Relaxed structures: TaNO

A uniaxial stress strained TaNO along [001]. Positive strain is tensile. The atoms and the rest of the lattice relaxed, so that the only stress is the imposed one.

TaNO (P21/c), -1.2% uniaxial strain along [001], relaxed in r2SCAN (VASP):
{"group": "P2_1/c", "cell": {"a": 4.988, "b": 5.061, "c": 5.133, "beta": 99.48}, "sites": [["N", "4e", 0.4444, 0.7437, 0.981], ["O", "4e", 0.0637, 0.1701, 0.8429], ["Ta", "4e", 0.2927, 0.0445, 0.2157]]}

TaNO (P21/c), -2.4% uniaxial strain along [001], relaxed in r2SCAN (VASP):
{"group": "P2_1/c", "cell": {"a": 4.996, "b": 5.08, "c": 5.071, "beta": 99.37}, "sites": [["N", "4e", 0.4448, 0.7433, 0.9827], ["O", "4e", 0.0654, 0.1651, 0.8379], ["Ta", "4e", 0.2924, 0.0437, 0.2153]]}

TaNO (P21/c), -3.6% uniaxial strain along [001], relaxed in r2SCAN (VASP):
{"group": "P2_1/c", "cell": {"a": 5.003, "b": 5.1, "c": 5.008, "beta": 99.23}, "sites": [["N", "4e", 0.4453, 0.7429, 0.9846], ["O", "4e", 0.0674, 0.1592, 0.8317], ["Ta", "4e", 0.2918, 0.0427, 0.2151]]}

TaNO (P21/c), -3.6% uniaxial strain along [001], other dimensions held, relaxed in r2SCAN (VASP):
{"group": "P2_1/c", "cell": {"a": 4.974, "b": 5.043, "c": 5.008, "beta": 99.23}, "sites": [["N", "4e", 0.4431, 0.743, 0.985], ["O", "4e", 0.0677, 0.1591, 0.8314], ["Ta", "4e", 0.2921, 0.0428, 0.2149]]}
